Relaxed structures: GaB2As3

One point defect at a time was put into GaB2As3: B vacancy; As-on-Ga antisite; As vacancy (3-fold site). The perfect cell has 30 atoms. Its lattice was held, and the atoms relaxed.

GaB2As3 (Cm), relaxed in PBE (GPAW):
{"group": "Cm", "cell": {"a": 6.304, "b": 10.841, "c": 3.59, "beta": 124.71}, "sites": [["As", "2a", 0.4425, 0.5, 0.9424], ["As", "4b", 0.0257, 0.3146, 0.0257], ["B", "4b", 0.252, 0.3286, 0.7521], ["Ga", "2a", 0.2521, 0, 0.7519]]}

A neutral B vacancy in GaB2As3 (Cm), 30-atom cell, relaxed in r2SCAN (VASP):
29
Lattice="5.3439 -5.3746 -2.5643 -5.3439 -5.3746 2.5643 -7.1252 0 -5.1285" pbc="T T T"
Ga -3.5 -5.369 -6.44
Ga -0.086 -5.341 -6.417
As -7.094 -7.33 -4.999
As -3.562 -7.34 -5.017
As -7.121 -3.385 -5.026
As -3.562 -3.396 -5.011
B -8.86 -7.197 -3.842
B -5.33 -7.195 -3.834
B -1.802 -7.22 -3.838
B -8.909 -3.526 -3.842
B -5.352 -3.533 -3.839
B -1.813 -3.533 -3.835
As 1.792 -5.386 -2.87
As -8.909 -5.367 -2.838
As -5.342 -5.375 -2.818
As -1.783 -5.383 -2.846
As -5.383 -1.963 -2.458
As -1.769 -8.77 -2.442
As -5.343 -8.75 -2.419
As -1.815 -2.03 -2.38
B -3.544 -8.903 -1.261
Ga 0.015 -5.338 -1.263
B -3.609 -1.842 -1.317
B 0.003 -8.873 -1.25
Ga -7.131 -5.436 -1.205
Ga -3.553 -5.42 -1.203
As -3.575 -3.385 0.115
As -3.516 -7.385 0.19
As -5.329 -5.425 2.137

A neutral B vacancy in GaB2As3 (Cm), 30-atom cell, relaxed in PBE (GPAW):
29
Lattice="5.3847 -5.4206 -2.5912 -5.3847 -5.4206 2.5912 -7.1797 0 -5.1825" pbc="T T T"
Ga -3.489 -5.407 -6.502
Ga -0.136 -5.389 -6.483
As -3.587 -7.417 -5.058
As -7.172 -3.367 -5.066
As -7.149 -7.406 -5.042
As -3.586 -3.406 -5.049
B -8.932 -7.261 -3.886
B -5.369 -7.258 -3.874
B -1.811 -7.283 -3.877
B -8.979 -3.551 -3.88
B -5.393 -3.566 -3.872
B -1.823 -3.556 -3.873
As -9 -5.409 -2.899
As -5.383 -5.421 -2.867
As -1.784 -5.425 -2.897
As 1.819 -5.433 -2.925
As -1.78 -8.825 -2.456
As -5.423 -1.997 -2.473
As -5.384 -8.811 -2.436
As -1.821 -2.063 -2.388
B -3.565 -8.979 -1.282
B 0.002 -8.947 -1.252
B -3.637 -1.859 -1.33
Ga -7.202 -5.482 -1.21
Ga -3.573 -5.476 -1.2
Ga 0.027 -5.371 -1.245
As -3.605 -3.395 0.129
As -3.56 -7.48 0.211
As -5.377 -5.519 2.052

A neutral As-on-Ga antisite in GaB2As3 (Cm), 30-atom cell, relaxed in r2SCAN (VASP):
30
Lattice="5.3439 -5.3746 -2.5643 -5.3439 -5.3746 2.5643 -7.1252 0 -5.1285" pbc="T T T"
Ga -3.564 -5.375 -6.409
As -3.556 -7.359 -5.014
As -7.119 -7.35 -5.008
As -7.119 -3.399 -5.008
As -3.556 -3.39 -5.014
B -8.903 -7.221 -3.857
B -5.339 -7.224 -3.85
B -8.903 -3.528 -3.857
B -5.339 -3.525 -3.85
B -1.779 -7.205 -3.839
B -1.779 -3.544 -3.839
Ga -5.326 0 -3.833
As -8.933 -5.375 -2.905
As -5.303 -5.375 -2.911
As -1.794 -5.375 -2.858
As 1.782 -5.375 -2.856
As -5.34 -8.765 -2.442
As -5.34 -1.985 -2.442
As -1.785 -8.602 -2.334
As -1.785 -2.147 -2.334
B -3.568 -8.895 -1.269
B -0.009 -8.902 -1.254
As -7.117 -5.375 -1.258
Ga -3.572 -5.375 -1.27
Ga -0.003 -5.375 -1.288
B -3.568 -1.854 -1.269
B -0.009 -1.847 -1.254
As -3.582 -7.35 0.13
As -3.582 -3.399 0.13
As -5.336 -5.375 2.29

A neutral As-on-Ga antisite in GaB2As3 (Cm), 30-atom cell, relaxed in PBE (GPAW):
30
Lattice="5.3847 -5.4206 -2.5912 -5.3847 -5.4206 2.5912 -7.1797 0 -5.1825" pbc="T T T"
Ga -3.589 -5.421 -6.474
Ga 0.019 -5.421 -6.46
As -7.175 -7.429 -5.051
As -3.583 -7.437 -5.055
As -7.175 -3.412 -5.051
As -3.583 -3.405 -5.055
B -8.971 -7.287 -3.897
B -5.381 -7.29 -3.89
B -1.792 -7.273 -3.879
B -8.971 -3.555 -3.897
B -5.381 -3.551 -3.89
B -1.792 -3.568 -3.879
As -8.998 -5.421 -2.954
As -5.35 -5.421 -2.958
As -1.81 -5.421 -2.908
As 1.795 -5.421 -2.907
As -5.381 -8.824 -2.456
As -5.381 -2.018 -2.456
As -1.798 -8.678 -2.358
As -1.798 -2.163 -2.358
B -3.594 -8.97 -1.283
B -0.008 -8.976 -1.269
As -7.173 -5.421 -1.273
Ga -3.602 -5.421 -1.281
Ga -0.005 -5.421 -1.298
B -3.594 -1.872 -1.283
B -0.008 -1.866 -1.269
As -3.607 -7.429 0.141
As -3.607 -3.413 0.141
As -5.373 -5.421 2.292

A neutral As vacancy (3-fold site) in GaB2As3 (Cm), 30-atom cell, relaxed in r2SCAN (VASP):
29
Lattice="5.3439 -5.3746 -2.5643 -5.3439 -5.3746 2.5643 -7.1252 0 -5.1285" pbc="T T T"
Ga -3.524 -5.307 -6.469
As -7.136 -7.31 -5.095
As -7.131 -3.261 -5.086
As -3.579 -3.333 -5.063
As -3.581 -7.268 -5.041
B -1.82 -7.205 -3.851
B -8.863 -7.129 -3.893
B -5.398 -7.137 -3.89
B -8.875 -3.472 -3.884
B -5.396 -3.479 -3.876
B -1.803 -3.488 -3.944
As -8.558 -5.309 -2.875
As -5.698 -5.31 -2.875
As -1.91 -5.291 -2.895
As 1.754 -5.292 -2.886
As -1.786 -8.829 -2.542
As -5.338 -8.684 -2.479
As -5.373 -1.904 -2.466
Ga -1.772 -2.044 -2.346
B -0.02 -8.861 -1.347
B -3.532 -8.832 -1.322
Ga -10.468 -5.296 -1.289
Ga -3.766 -5.296 -1.316
Ga -0.073 -5.285 -1.312
B -3.618 -1.743 -1.318
B 0.067 -1.706 -1.339
As -3.532 -7.251 0.08
As -3.571 -3.316 0.071
As -5.203 -5.286 2.247

A neutral As vacancy (3-fold site) in GaB2As3 (Cm), 30-atom cell, relaxed in PBE (GPAW):
29
Lattice="5.3847 -5.4206 -2.5912 -5.3847 -5.4206 2.5912 -7.1797 0 -5.1825" pbc="T T T"
Ga -3.553 -5.353 -6.534
As -7.189 -7.388 -5.138
As -3.611 -7.345 -5.083
As -7.184 -3.272 -5.124
As -3.608 -3.345 -5.107
B -1.817 -3.528 -3.997
B -1.836 -7.272 -3.889
B -8.928 -7.191 -3.934
B -5.438 -7.2 -3.931
B -8.945 -3.496 -3.924
B -5.433 -3.507 -3.915
As -8.612 -5.351 -2.923
As -5.751 -5.354 -2.921
As -1.926 -5.342 -2.946
As 1.763 -5.336 -2.94
As -1.8 -8.91 -2.573
As -5.38 -8.741 -2.495
As -5.419 -1.934 -2.484
Ga -1.785 -2.067 -2.368
B -0.023 -8.933 -1.363
B -3.559 -8.903 -1.338
Ga -10.541 -5.339 -1.302
Ga -3.8 -5.341 -1.328
Ga -0.076 -5.327 -1.318
B -3.662 -1.76 -1.325
B 0.084 -1.723 -1.345
As -3.553 -7.328 0.089
As -3.598 -3.329 0.082
As -5.239 -5.328 2.25
